Relaxed structures: Mn4CoAl5

Films of Mn4CoAl5 with (110) faces were cut to different thicknesses. Each has the bulk's composition, and bare surfaces. Indices refer to the conventional cell of the ordered crystal (P4/mmm). The in-plane lattice was held at the bulk's, and all atoms relaxed.

The (110) surface of Mn4CoAl5 (P4/mmm), 3.9 Å film, spin-polarized, relaxed in r2SCAN:
20
Lattice="17.1312 0 0 0 3.8945 0 0 0 14.9469" pbc="T T F"
Al 1.367 0 6.443
Al 15.765 0 6.443
Co 0 1.947 6.441
Mn 3.141 1.947 6.416
Mn 6.764 1.947 6.42
Mn 10.367 1.947 6.42
Mn 13.99 1.947 6.416
Al 4.955 0 6.487
Al 8.566 0 6.483
Al 12.176 0 6.487
Co 0 0 8.506
Mn 3.141 0 8.531
Mn 6.764 0 8.527
Mn 10.367 0 8.527
Mn 13.99 0 8.531
Al 1.367 1.947 8.504
Al 4.955 1.947 8.46
Al 8.566 1.947 8.464
Al 12.176 1.947 8.46
Al 15.765 1.947 8.504

The (110) surface of Mn4CoAl5 (P4/mmm), 3.9 Å film, spin-polarized, relaxed in PBEsol:
20
Lattice="16.396 0 0 0 3.8938 0 0 0 14.9469" pbc="T T F"
Al 1.311 0 6.121
Al 15.085 0 6.121
Al 4.535 0 6.404
Al 11.861 0 6.404
Al 8.198 0 6.532
Co 0 1.947 6.635
Mn 2.803 1.947 6.627
Mn 13.593 1.947 6.627
Mn 6.291 1.947 6.712
Mn 10.105 1.947 6.712
Mn 6.291 0 8.235
Mn 10.105 0 8.235
Co 0 0 8.312
Mn 2.803 0 8.319
Mn 13.593 0 8.319
Al 8.198 1.947 8.415
Al 4.535 1.947 8.543
Al 11.861 1.947 8.543
Al 1.311 1.947 8.825
Al 15.085 1.947 8.825

The (110) surface of Mn4CoAl5 (P4/mmm), 5.8 Å film, spin-polarized, relaxed in r2SCAN:
30
Lattice="17.1312 0 0 0 3.8945 0 0 0 16.8938" pbc="T T F"
Al 1.405 0 6.409
Al 4.981 0 6.434
Al 8.566 0 6.421
Al 12.15 0 6.434
Al 15.726 0 6.409
Co 0 1.947 6.431
Mn 3.202 1.947 6.421
Mn 6.766 1.947 6.426
Mn 10.365 1.947 6.426
Mn 13.929 1.947 6.421
Co 0 0 8.447
Mn 3.158 0 8.447
Mn 6.781 0 8.447
Mn 10.35 0 8.447
Mn 13.974 0 8.447
Al 1.383 1.947 8.447
Al 4.964 1.947 8.447
Al 8.566 1.947 8.447
Al 12.167 1.947 8.447
Al 15.748 1.947 8.447
Al 1.405 0 10.485
Al 4.981 0 10.46
Al 8.566 0 10.473
Al 12.15 0 10.46
Al 15.726 0 10.485
Co 0 1.947 10.463
Mn 3.202 1.947 10.473
Mn 6.766 1.947 10.468
Mn 10.365 1.947 10.468
Mn 13.929 1.947 10.473

The (110) surface of Mn4CoAl5 (P4/mmm), 5.8 Å film, spin-polarized, relaxed in PBEsol:
30
Lattice="16.396 0 0 0 3.8938 0 0 0 16.8938" pbc="T T F"
Al 1.391 0 6.358
Al 4.751 0 6.425
Al 8.198 0 6.439
Al 11.645 0 6.425
Al 15.005 0 6.358
Co 0 1.947 6.496
Mn 3.057 1.947 6.581
Mn 6.466 1.947 6.586
Mn 9.93 1.947 6.586
Mn 13.339 1.947 6.581
Co 0 0 8.447
Mn 3.051 0 8.447
Mn 6.48 0 8.447
Mn 9.916 0 8.447
Mn 13.345 0 8.447
Al 1.369 1.947 8.447
Al 4.751 1.947 8.447
Al 8.198 1.947 8.447
Al 11.645 1.947 8.447
Al 15.027 1.947 8.447
Mn 3.057 1.947 10.313
Mn 6.466 1.947 10.308
Mn 9.93 1.947 10.308
Mn 13.339 1.947 10.313
Co 0 1.947 10.397
Al 1.391 0 10.536
Al 4.751 0 10.469
Al 8.198 0 10.455
Al 11.645 0 10.469
Al 15.005 0 10.536

The (110) surface of Mn4CoAl5 (P4/mmm), 7.8 Å film, spin-polarized, relaxed in r2SCAN:
40
Lattice="17.1312 0 0 0 3.8945 0 0 0 18.8407" pbc="T T F"
Al 1.413 0 6.396
Al 4.981 0 6.425
Al 8.566 0 6.441
Al 12.15 0 6.425
Al 15.718 0 6.396
Co 0 1.947 6.433
Mn 3.207 1.947 6.419
Mn 6.772 1.947 6.434
Mn 10.359 1.947 6.434
Mn 13.924 1.947 6.419
Co 0 0 8.443
Mn 3.162 0 8.448
Mn 13.969 0 8.448
Al 1.406 1.947 8.405
Al 4.956 1.947 8.425
Al 8.566 1.947 8.425
Al 12.175 1.947 8.425
Al 15.725 1.947 8.405
Mn 6.765 0 8.468
Mn 10.366 0 8.468
Al 1.406 0 10.436
Al 4.956 0 10.416
Al 8.566 0 10.416
Al 12.175 0 10.416
Al 15.725 0 10.436
Co 0 1.947 10.397
Mn 3.162 1.947 10.393
Mn 6.765 1.947 10.372
Mn 10.366 1.947 10.372
Mn 13.969 1.947 10.393
Co 0 0 12.408
Mn 3.207 0 12.421
Mn 6.772 0 12.406
Mn 10.359 0 12.406
Mn 13.924 0 12.421
Al 1.413 1.947 12.444
Al 4.981 1.947 12.416
Al 8.566 1.947 12.4
Al 12.15 1.947 12.416
Al 15.718 1.947 12.444

The (110) surface of Mn4CoAl5 (P4/mmm), 7.8 Å film, spin-polarized, relaxed in PBEsol:
40
Lattice="16.396 0 0 0 3.8938 0 0 0 18.8407" pbc="T T F"
Al 1.394 0 6.345
Al 15.002 0 6.345
Al 4.779 0 6.452
Al 8.198 0 6.475
Al 11.617 0 6.452
Co 0 1.947 6.493
Mn 3.079 1.947 6.573
Mn 6.482 1.947 6.627
Mn 9.914 1.947 6.627
Mn 13.317 1.947 6.573
Co 0 0 8.442
Mn 3.049 0 8.427
Mn 13.347 0 8.427
Al 1.395 1.947 8.428
Al 15.001 1.947 8.428
Mn 6.481 0 8.461
Mn 9.915 0 8.461
Al 4.75 1.947 8.463
Al 8.198 1.947 8.465
Al 11.646 1.947 8.463
Al 1.395 0 10.412
Al 4.75 0 10.377
Al 8.198 0 10.376
Al 11.646 0 10.377
Al 15.001 0 10.412
Co 0 1.947 10.398
Mn 3.049 1.947 10.414
Mn 6.481 1.947 10.379
Mn 9.915 1.947 10.379
Mn 13.347 1.947 10.414
Mn 6.482 0 12.213
Mn 9.914 0 12.213
Co 0 0 12.348
Mn 3.079 0 12.268
Mn 13.317 0 12.268
Al 4.779 1.947 12.389
Al 8.198 1.947 12.365
Al 11.617 1.947 12.389
Al 1.394 1.947 12.495
Al 15.002 1.947 12.495
